Relaxed structures: Ga4Al2AsSb5

One point defect at a time was put into Ga4Al2AsSb5: Sb-on-Al antisite (site 2 of 2); Ga vacancy (site 2 of 4). The perfect cell has 36 atoms. Its lattice was held, and the atoms relaxed.

A neutral Sb-on-Al antisite (site 2 of 2) in Ga4Al2AsSb5 (P1), 36-atom cell, relaxed in r2SCAN:
36
Lattice="4.06 -3.0334 8.1472 -2.7205 6.059 8.1512 -6.7794 -9.0916 0.0095" pbc="T T T"
Ga -0.673 -2.118 2.121
Sb -5.465 -9.58 2.769
Al -3.267 -4.943 3.463
As -1.36 -3.496 4.093
As -7.807 -6.304 4.24
Al -6.112 -7.955 4.769
Sb -3.976 -6.57 5.433
Sb -4.143 -0.582 5.479
Ga -2 -8.2 6.039
Ga -2.031 -2.083 6.033
Ga -1.984 4.053 6.102
Sb -0.007 -6.628 6.73
Sb -0.011 -0.525 6.747
Sb -6.77 -3.501 6.821
Ga 2.032 -2.076 7.432
Ga -4.75 -5.108 7.478
Ga -4.728 0.996 7.504
Sb -2.74 -3.556 8.143
Sb -2.689 2.515 8.148
Sb -2.759 -9.615 8.166
Ga -0.755 -5.154 8.768
Ga -0.695 0.955 8.814
Ga -7.512 -2.022 8.863
Sb 1.349 -3.727 9.372
Sb -5.426 -6.609 9.558
Sb -5.475 -0.495 9.557
Ga -3.53 -2.14 10.241
Ga -3.358 -8.111 10.286
Sb -1.63 -0.442 10.837
Sb -1.341 -6.551 10.892
Sb 0.827 -1.842 11.543
Al -6.046 -4.971 11.567
As -4.123 -3.553 12.211
Al -2.212 -4.991 12.845
Al -2.179 1.118 12.887
Sb 0.006 2.503 13.523

A neutral Sb-on-Al antisite (site 2 of 2) in Ga4Al2AsSb5 (P1), 36-atom cell, relaxed in PBEsol:
36
Lattice="4.0525 -3.0198 8.1232 -2.7114 6.0373 8.1271 -6.7631 -9.0565 0.0056" pbc="T T T"
Ga -0.668 -2.111 2.116
Sb -5.453 -9.543 2.754
Al -3.252 -4.925 3.45
As -1.354 -3.477 4.081
As -7.815 -6.287 4.209
Al -6.1 -7.927 4.748
Sb -3.967 -6.545 5.413
Sb -4.135 -0.581 5.467
Ga -1.99 -8.165 6.019
Ga -2.027 -2.071 6.015
Ga -1.986 4.038 6.089
Sb -0.002 -6.598 6.716
Sb -0.009 -0.523 6.725
Sb -6.748 -3.493 6.794
Ga 2.029 -2.063 7.409
Ga -4.735 -5.089 7.451
Ga -4.713 0.994 7.484
Sb -2.747 -9.577 8.134
Sb -2.733 -3.539 8.114
Sb -2.68 2.505 8.128
Ga -0.754 -5.13 8.747
Ga -7.488 -2.014 8.83
Ga -0.685 0.954 8.787
Sb 1.353 -3.71 9.344
Sb -5.41 -6.58 9.524
Sb -5.453 -0.496 9.526
Ga -3.351 -8.078 10.239
Ga -3.51 -2.131 10.208
Sb -1.619 -0.43 10.809
Sb -1.335 -6.532 10.862
Al -6.027 -4.944 11.527
Sb 0.827 -1.834 11.512
As -4.108 -3.529 12.171
Al -2.206 -4.971 12.802
Al -2.166 1.123 12.859
Sb 0.013 2.501 13.484

A neutral Ga vacancy (site 2 of 4) in Ga4Al2AsSb5 (P1), 36-atom cell, relaxed in r2SCAN:
35
Lattice="4.06 -3.0334 8.1472 -2.7205 6.059 8.1512 -6.7794 -9.0916 0.0095" pbc="T T T"
Ga -0.674 -2.101 2.072
Sb -5.411 -9.619 2.779
Al -3.28 -4.946 3.449
As -1.346 -3.494 4.065
As -1.395 2.617 4.17
Al -6.267 -7.941 4.682
Sb -4.07 -6.574 5.414
Sb -4.091 -0.491 5.398
Ga -2.026 -2.06 6.022
Ga -2.034 -8.177 6.051
Sb -0.021 -6.573 6.742
Sb -0.011 -0.486 6.744
Sb -6.998 -3.73 6.764
Ga 2.03 -2.095 7.419
Ga -4.8 -5.062 7.478
Ga -4.665 1.077 7.459
Sb -2.65 2.775 7.936
Sb -2.741 -3.54 8.141
Sb -2.713 -9.659 8.161
Ga -0.712 -5.092 8.846
Ga -7.422 -2.112 8.805
Ga -0.754 1.07 8.786
Sb 1.343 -3.542 9.541
Sb -5.392 -0.477 9.515
Sb -5.404 -6.605 9.562
Ga -3.428 -8.249 10.324
Ga -3.407 -2.082 10.283
Sb -1.407 -6.59 10.915
Sb -1.383 -0.465 10.882
Al 0.817 -1.868 11.586
Al -6.005 -5.044 11.684
As -4.084 -3.543 12.238
Al -2.1 1.173 12.89
Al -2.205 -5.029 12.95
Sb 0.175 2.34 13.678

A neutral Ga vacancy (site 2 of 4) in Ga4Al2AsSb5 (P1), 36-atom cell, relaxed in PBEsol:
35
Lattice="4.0525 -3.0198 8.1232 -2.7114 6.0373 8.1271 -6.7631 -9.0565 0.0056" pbc="T T T"
Ga -0.659 -2.099 2.033
Sb -5.401 -9.577 2.767
Al -3.268 -4.928 3.436
As -1.326 -3.477 4.035
As -1.422 2.667 4.236
Al -6.268 -7.891 4.661
Sb -4.062 -6.549 5.402
Sb -4.087 -0.491 5.381
Ga -2.029 -8.146 6.045
Ga -2.015 -2.048 5.989
Sb -0.011 -6.543 6.72
Sb -7.05 -3.772 6.72
Sb 0.001 -0.486 6.718
Ga -4.807 -5.026 7.45
Ga 2.036 -2.105 7.374
Ga -4.63 1.09 7.437
Sb -2.61 2.807 7.844
Sb -2.738 -3.52 8.108
Sb -2.71 -9.628 8.151
Ga -0.709 -5.065 8.818
Ga -7.392 -2.117 8.758
Ga -0.757 1.074 8.75
Sb -5.394 -6.574 9.534
Sb 1.348 -3.52 9.513
Sb -5.376 -0.475 9.473
Ga -3.43 -8.219 10.311
Ga -3.398 -2.073 10.255
Sb -1.377 -0.459 10.844
Sb -1.406 -6.562 10.884
Al 0.825 -1.845 11.559
Al -6.003 -5.031 11.667
As -4.078 -3.528 12.208
Al -2.209 -5.02 12.928
Al -2.065 1.184 12.854
Sb 0.255 2.271 13.662
